Relaxed structures: In3Ga2AsSb4

Films of In3Ga2AsSb4 with (010) faces were cut to different thicknesses. Each has the bulk's composition, and bare surfaces. Indices refer to the conventional cell of the ordered crystal (Cm). The in-plane lattice was held at the bulk's, and all atoms relaxed.

In3Ga2AsSb4 (Cm), relaxed in r2SCAN:
{"group": "Cm", "cell": {"a": 23.059, "b": 4.451, "c": 6.309, "beta": 105.66}, "sites": [["As", "2a", 0.1942, 0.5, 0.4567], ["Ga", "2a", 0.1041, 0.5, 0.5974], ["Ga", "2a", 0.4029, 0, 0.3974], ["In", "2a", 0.199, 0, 0.2245], ["In", "2a", 0.2938, 0.5, 0.7889], ["In", "2a", 0.4996, 0.5, 0.9916], ["Sb", "2a", 0.0032, 0.5, 0.2662], ["Sb", "2a", 0.1032, 0, 0.8333], ["Sb", "2a", 0.303, 0, 0.0674], ["Sb", "2a", 0.3972, 0.5, 0.6266]]}

In3Ga2AsSb4 (Cm), relaxed in PBEsol:
{"group": "Cm", "cell": {"a": 22.961, "b": 4.433, "c": 6.276, "beta": 105.65}, "sites": [["As", "2a", 0.3058, 0, 0.5438], ["Ga", "2a", 0.0969, 0.5, 0.6023], ["Ga", "2a", 0.3959, 0, 0.4022], ["In", "2a", 0.0005, 0, 0.0087], ["In", "2a", 0.2064, 0, 0.2112], ["In", "2a", 0.3009, 0.5, 0.7755], ["Sb", "2a", 0.103, 0, 0.3734], ["Sb", "2a", 0.197, 0.5, 0.9326], ["Sb", "2a", 0.3968, 0.5, 0.1663], ["Sb", "2a", 0.4967, 0, 0.734]]}

The (010) surface of In3Ga2AsSb4 (Cm), 4.4 Å film, relaxed in r2SCAN:
20
Lattice="22.2048 -0.0005 0 -0.024 6.3097 0 0 0 15.2168" pbc="T T F"
Sb 13.354 4.62 5.941
Sb 8.712 4.63 6.05
Sb 17.962 4.398 6.134
Sb 0.072 4.416 6.42
As 4.235 4.408 6.531
In 15.551 3.314 7.12
In 11.054 3.442 7.061
In 6.524 3.413 7.364
Ga 20.05 3.38 7.407
Ga 2.258 3.412 7.543
Ga 13.372 0.257 7.674
Ga 8.96 0.225 7.81
In 17.638 0.258 7.853
In 4.46 0.159 8.097
In 22.168 0.287 8.156
As 15.35 1.253 8.686
Sb 11.186 1.261 8.797
Sb 6.871 1.244 9.083
Sb 19.826 1.475 9.167
Sb 2.264 1.466 9.276

The (010) surface of In3Ga2AsSb4 (Cm), 4.4 Å film, relaxed in PBEsol:
20
Lattice="22.1098 0.0001 0 -0.0237 6.2764 0 0 0 15.2168" pbc="T T F"
Sb 13.299 4.588 5.949
Sb 8.677 4.596 6.042
Sb 17.882 4.374 6.141
Sb 0.069 4.39 6.409
As 4.219 4.386 6.5
In 15.486 3.299 7.143
In 11.005 3.429 7.08
In 6.493 3.401 7.364
Ga 19.966 3.366 7.422
Ga 2.249 3.397 7.539
Ga 13.316 0.259 7.677
Ga 8.923 0.228 7.795
In 17.56 0.263 7.853
In 4.443 0.161 8.074
In 22.072 0.291 8.137
As 15.285 1.248 8.717
Sb 11.136 1.252 8.808
Sb 6.839 1.236 9.076
Sb 19.744 1.457 9.175
Sb 2.256 1.45 9.268

The (010) surface of In3Ga2AsSb4 (Cm), 6.7 Å film, relaxed in r2SCAN:
30
Lattice="22.2048 -0.0005 0 -0.024 6.3097 0 0 0 17.4335" pbc="T T F"
Sb 0.061 4.663 6.17
Sb 17.897 4.683 6.173
Sb 8.754 4.936 6.245
As 4.232 4.654 6.323
Sb 13.392 4.91 6.283
In 15.588 3.261 6.939
In 6.469 3.402 6.884
In 11.059 3.446 6.883
Ga 20.077 3.42 6.941
Ga 2.251 3.419 6.957
Sb 6.707 1.248 8.717
Sb 11.136 1.273 8.717
As 15.449 1.276 8.717
Sb 2.25 1.439 8.717
Sb 19.947 1.461 8.717
In 4.374 5.87 8.717
Ga 8.897 6.017 8.717
In 17.638 6.032 8.717
In 22.171 6.014 8.717
Ga 13.39 6.081 8.717
In 15.588 3.261 10.494
Ga 2.251 3.419 10.476
In 6.469 3.402 10.55
Ga 20.077 3.42 10.492
In 11.059 3.446 10.55
As 4.232 4.654 11.111
Sb 8.754 4.936 11.189
Sb 13.392 4.91 11.151
Sb 0.061 4.663 11.264
Sb 17.897 4.683 11.261

The (010) surface of In3Ga2AsSb4 (Cm), 6.7 Å film, relaxed in PBEsol:
30
Lattice="22.1098 0.0001 0 -0.0237 6.2764 0 0 0 17.4335" pbc="T T F"
Sb 0.063 4.638 6.175
Sb 17.823 4.674 6.178
As 4.215 4.63 6.318
Sb 8.711 4.922 6.25
Sb 13.334 4.907 6.287
In 6.444 3.387 6.913
In 11.011 3.448 6.911
In 15.522 3.268 6.961
Ga 2.241 3.392 6.978
Ga 19.99 3.404 6.964
Sb 6.679 1.222 8.717
Sb 11.092 1.266 8.717
As 15.383 1.276 8.717
Sb 2.241 1.401 8.717
Sb 19.859 1.431 8.717
In 4.358 5.803 8.717
In 22.072 5.95 8.717
Ga 8.87 5.968 8.717
Ga 13.335 6.044 8.717
In 17.551 5.985 8.717
In 15.522 3.268 10.473
Ga 2.241 3.392 10.455
In 6.444 3.387 10.521
In 11.011 3.448 10.522
Ga 19.99 3.404 10.469
As 4.215 4.63 11.116
Sb 13.334 4.907 11.146
Sb 8.711 4.922 11.183
Sb 0.063 4.638 11.258
Sb 17.823 4.674 11.255

The (010) surface of In3Ga2AsSb4 (Cm), 8.9 Å film, relaxed in r2SCAN:
40
Lattice="22.2048 -0.0005 0 -0.024 6.3097 0 0 0 19.6503" pbc="T T F"
Sb 17.923 4.649 6.121
Sb 8.727 4.932 6.142
Sb 13.402 4.889 6.148
Sb 0.078 4.659 6.229
As 4.212 4.68 6.389
In 11.049 3.529 6.897
In 15.59 3.335 7.022
In 6.463 3.479 7.004
Ga 20.084 3.486 7.094
Ga 2.257 3.478 7.155
Ga 8.899 6.156 8.506
Ga 13.374 6.197 8.471
In 17.645 6.161 8.526
Sb 11.14 1.343 8.652
As 15.431 1.32 8.71
In 4.383 5.991 8.695
In 22.174 6.16 8.656
Sb 6.72 1.334 8.782
Sb 2.262 1.539 8.929
Sb 19.935 1.55 8.869
Sb 13.353 4.693 10.721
Sb 8.82 4.705 10.781
As 4.317 4.475 10.94
Sb 17.81 4.488 10.869
In 15.497 2.836 10.955
In 11.084 3.005 10.994
Sb 0.026 4.498 10.999
In 6.555 3.006 11.124
Ga 20.013 3.001 11.144
Ga 2.284 3.043 11.179
Ga 13.371 0.323 12.495
In 4.5 0.18 12.628
Ga 8.994 0.332 12.557
In 17.577 0.324 12.646
In 22.163 0.374 12.753
As 15.326 1.525 13.261
Sb 11.192 1.504 13.422
Sb 6.832 1.494 13.529
Sb 2.312 1.734 13.502
Sb 19.841 1.777 13.509

The (010) surface of In3Ga2AsSb4 (Cm), 8.9 Å film, relaxed in PBEsol:
40
Lattice="22.1098 0.0001 0 -0.0237 6.2764 0 0 0 19.6503" pbc="T T F"
Sb 17.842 4.632 6.13
Sb 0.079 4.642 6.233
Sb 8.69 4.902 6.153
Sb 13.343 4.86 6.159
As 4.199 4.662 6.383
In 11.001 3.518 6.943
In 6.435 3.467 7.043
In 15.526 3.333 7.062
Ga 19.998 3.481 7.118
Ga 2.248 3.466 7.177
Ga 8.866 6.115 8.508
In 17.567 6.124 8.53
Ga 13.316 6.157 8.474
Sb 11.095 1.329 8.675
As 15.365 1.309 8.726
In 4.366 5.952 8.692
In 22.076 6.125 8.653
Sb 6.693 1.318 8.798
Sb 2.253 1.523 8.939
Sb 19.845 1.538 8.879
Sb 13.297 4.662 10.711
Sb 8.778 4.676 10.772
As 4.298 4.448 10.924
Sb 17.736 4.456 10.852
In 15.433 2.814 10.958
In 11.033 2.987 10.997
Sb 0.028 4.467 10.976
In 6.523 2.986 11.12
Ga 19.933 2.977 11.142
Ga 2.273 3.019 11.176
Ga 8.954 0.343 12.533
Ga 13.315 0.328 12.473
In 4.483 0.195 12.588
In 17.502 0.329 12.608
In 22.068 0.38 12.708
As 15.266 1.524 13.267
Sb 11.146 1.504 13.417
Sb 6.799 1.494 13.521
Sb 2.3 1.722 13.491
Sb 19.756 1.764 13.497
